Computed properties of MgYPt4Al2 (R-3m)

The starting structure is a calculated one from the Alexandria database (agm004789628).

Method
Structure relaxed by r2SCAN in our DFT code. Relaxed separately: PBEsol (our DFT code) and the machine-learned potential PET-OMat-S.

Computing times, on virtual CPUs of a shared AMD EPYC server
Method | k-points | One run
r2SCAN (our DFT code) | 10×10×10 | 1.8 min on 1 CPU
r2SCAN (VASP) | 10×10×10 | not given
PBEsol (our DFT code) | 10×10×10 | 56 s on 1 CPU
r2SCAN+D3(BJ)-ATM (our DFT code) | 10×10×10 | 66 s on 1 CPU
HSE06 (our DFT code) | 10×10×10 | 47 s on 16 CPUs
PET-OMat-S | n/a | under 1 s on 1 CPU
One run is the wall time to compute the 8-atom cell from scratch, at fixed geometry with those k-points, plus any analysis of its bands, orbitals and charges, which differs between methods.

The density of states is a broadened average over interpolated bands, and can be 20% or more from the value at the Fermi level itself.

Structure
data_MgYPt4Al2
_symmetry_space_group_name_H-M 'R-3m'
_symmetry_Int_Tables_number 166
_cell_length_a 4.287
_cell_length_b 4.287
_cell_length_c 25.568
_cell_angle_alpha 90
_cell_angle_beta 90
_cell_angle_gamma 120
loop_
_atom_site_label
_atom_site_fract_x
_atom_site_fract_y
_atom_site_fract_z
Mg1 0 0 0.5
Al1 0 0 0.24
Y1 0 0 0
Pt1 0 0 0.1313
Pt2 0 0 0.4005

Stability
At 0 K, PBEsol finds no imaginary vibration at the zone centre.

Properties
Property | Method and value
Formation energy (eV/atom) | r2SCAN gives −1.091, PBEsol gives −0.990, PET-OMat-S gives −1.020
Volume per atom (Å³) | r2SCAN gives 16.96, PBEsol gives 16.66, PET-OMat-S gives 17.24
Bulk modulus (GPa) | PBEsol gives 139, PET-OMat-S gives 124
Density of states at E_F (states/eV per atom) | r2SCAN gives 0.40, PBEsol gives 0.43
Shear modulus (GPa) | PBEsol gives 50, PET-OMat-S gives 46
Debye temperature from elasticity (K) | PBEsol gives 269, PET-OMat-S gives 260
Highest phonon at Γ (cm⁻¹) | PBEsol gives 385, PET-OMat-S gives 369

It has no band gap in r2SCAN. It has none in HSE06 either.